Relaxed structures: La7Bi2SbN2

In La7Bi2SbN2, one Bi atom in 4 was replaced by Si, Fe or As. All runs used one cell of 24 atoms, in which the atoms and the lattice relaxed.

La7Bi2SbN2 (I4/mmm), relaxed in r2SCAN:
{"group": "I4/mmm", "cell": {"a": 5.049, "c": 26.997}, "sites": [["Bi", "4e", 0, 0, 0.3183], ["La", "2a", 0, 0, 0], ["La", "4e", 0, 0, 0.1907], ["La", "8g", 0, 0.5, 0.0886], ["N", "4e", 0, 0, 0.1008], ["Sb", "2b", 0, 0, 0.5]]}

La7Bi2SbN2 (I4/mmm), relaxed in PBEsol:
{"group": "I4/mmm", "cell": {"a": 4.979, "c": 26.628}, "sites": [["Bi", "4e", 0, 0, 0.3186], ["La", "2a", 0, 0, 0], ["La", "4e", 0, 0, 0.1913], ["La", "8g", 0, 0.5, 0.0887], ["N", "4e", 0, 0, 0.1001], ["Sb", "2b", 0, 0, 0.5]]}

Si substituting for Bi in La7Bi2SbN2 (I4/mmm), 1 in 4, relaxed in r2SCAN:
24
Lattice="5.0353 5.0353 0 5.0355 -5.0355 0 2.5177 2.5177 -13.3702" pbc="T T T"
Sb 5.035 5.035 -13.365
La 7.546 -0.017 -10.977
La 5.018 2.51 -10.977
La 10.088 2.525 -10.977
La 7.56 5.052 -10.977
N 7.553 2.518 -10.683
N 2.518 2.518 -10.579
Bi 5.035 0 -8.505
Bi 5.035 5.035 -8.514
La 7.553 2.518 -8.26
La 2.518 2.518 -8.078
La 5.035 0 -5.13
La 5.035 5.035 -5.137
Bi 7.553 2.518 -4.862
Si 2.518 2.518 -4.736
N 5.035 0 -2.692
N 5.035 5.035 -2.703
La 5.104 -2.519 -2.464
La 7.554 -0.068 -2.464
La 2.516 0.068 -2.464
La 4.967 2.519 -2.464
La 5.035 0 -0.018
Sb 7.553 2.518 -0.023
La 5.035 5.035 -0.024

Si substituting for Bi in La7Bi2SbN2 (I4/mmm), 1 in 4, relaxed in PBEsol:
24
Lattice="4.9672 4.9672 0 4.9673 -4.9673 0 2.4836 2.4836 -13.1882" pbc="T T T"
Sb 4.967 4.967 -13.183
La 7.444 -0.014 -10.829
La 4.953 2.477 -10.829
La 9.948 2.49 -10.829
La 7.457 4.981 -10.829
N 7.451 2.484 -10.556
N 2.484 2.484 -10.44
Bi 4.967 0 -8.402
Bi 4.967 4.967 -8.407
La 7.451 2.484 -8.132
La 2.484 2.484 -7.961
La 4.967 0 -5.073
La 4.967 4.967 -5.075
Bi 7.451 2.484 -4.787
Si 2.484 2.484 -4.656
N 4.967 0 -2.652
N 4.967 4.967 -2.65
La 5.033 -2.484 -2.428
La 7.452 -0.066 -2.428
La 2.483 0.066 -2.428
La 4.901 2.484 -2.428
La 4.967 0 -0.022
Sb 7.451 2.484 -0.026
La 4.967 4.967 -0.021

Fe substituting for Bi in La7Bi2SbN2 (I4/mmm), 1 in 4, spin-polarized, relaxed in r2SCAN:
24
Lattice="5.0555 5.0555 0 5.0552 -5.0552 0 2.5278 2.5278 -13.2601" pbc="T T T"
Sb 5.055 0 -13.241
Sb 5.056 5.056 -13.249
La 7.582 -0.029 -10.855
La 5.026 2.526 -10.855
La 10.14 2.529 -10.855
La 7.585 5.085 -10.855
N 7.583 2.528 -10.55
N 2.528 2.528 -10.444
Bi 5.055 0 -8.454
Bi 5.056 5.056 -8.455
La 7.583 2.528 -8.151
La 2.528 2.528 -7.856
La 5.055 0 -5.115
La 5.056 5.056 -5.119
Bi 7.583 2.528 -4.8
Fe 2.528 2.528 -4.748
N 5.055 0 -2.658
N 5.056 5.056 -2.68
La 5.146 -2.528 -2.52
La 7.583 -0.09 -2.52
La 2.527 0.091 -2.52
La 4.965 2.528 -2.52
La 5.056 5.056 -0.062
La 5.055 0 -0.037

Fe substituting for Bi in La7Bi2SbN2 (I4/mmm), 1 in 4, spin-polarized, relaxed in PBEsol:
24
Lattice="4.9796 4.9796 0 4.9788 -4.9788 0 2.4898 2.4898 -13.027" pbc="T T T"
Sb 4.98 4.98 -13.015
La 7.462 -0.03 -10.657
La 4.948 2.483 -10.657
La 9.99 2.498 -10.657
La 7.476 5.011 -10.657
N 7.469 2.49 -10.397
N 2.49 2.49 -10.264
Bi 4.979 0 -8.3
Bi 4.98 4.98 -8.31
La 7.469 2.49 -7.994
La 2.49 2.49 -7.623
La 4.979 0 -5.036
La 4.98 4.98 -5.04
Bi 7.469 2.49 -4.714
Fe 2.49 2.49 -4.633
N 4.979 0 -2.62
N 4.98 4.98 -2.634
La 5.081 -2.489 -2.488
La 7.469 -0.101 -2.488
La 2.49 0.102 -2.488
La 4.878 2.49 -2.488
La 4.98 4.98 -0.068
La 4.979 0 -0.045
Sb 7.469 2.49 -0.024

As substituting for Bi in La7Bi2SbN2 (I4/mmm), 1 in 4, relaxed in r2SCAN:
24
Lattice="5.0282 5.0282 0 5.0286 -5.0286 0 2.5141 2.5141 -13.3686" pbc="T T T"
Sb 5.028 5.028 -13.366
La 7.536 -0.011 -10.987
La 5.017 2.508 -10.987
La 10.068 2.52 -10.987
La 7.549 5.039 -10.987
N 7.542 2.514 -10.688
N 2.514 2.514 -10.567
Bi 5.028 0 -8.496
Bi 5.028 5.028 -8.5
La 7.542 2.514 -8.254
La 2.514 2.514 -8.119
La 5.028 0 -5.122
La 5.028 5.028 -5.126
Bi 7.542 2.514 -4.873
As 2.514 2.514 -4.756
N 5.028 0 -2.708
N 5.028 5.028 -2.709
La 5.075 -2.516 -2.435
La 2.513 0.047 -2.435
La 7.544 -0.047 -2.435
La 4.981 2.515 -2.435
La 5.028 0 -0.023
Sb 7.542 2.514 -0.041
La 5.028 5.028 -0.02

As substituting for Bi in La7Bi2SbN2 (I4/mmm), 1 in 4, relaxed in PBEsol:
24
Lattice="4.9602 4.9602 0 4.9604 -4.9604 0 2.4801 2.4801 -13.187" pbc="T T T"
Sb 4.96 4.96 -13.182
La 7.434 -0.01 -10.837
La 4.95 2.474 -10.837
La 9.931 2.486 -10.837
La 7.447 4.97 -10.837
N 7.44 2.48 -10.558
N 2.48 2.48 -10.441
Bi 4.96 0 -8.393
Bi 4.96 4.96 -8.395
La 7.44 2.48 -8.126
La 2.48 2.48 -7.988
La 4.96 0 -5.068
La 4.96 4.96 -5.068
Bi 7.44 2.48 -4.795
As 2.48 2.48 -4.685
N 4.96 0 -2.656
N 4.96 4.96 -2.646
La 5.013 -2.481 -2.406
La 7.441 -0.053 -2.406
La 2.479 0.053 -2.406
La 4.908 2.481 -2.406
La 4.96 0 -0.023
Sb 7.44 2.48 -0.046
La 4.96 4.96 -0.017
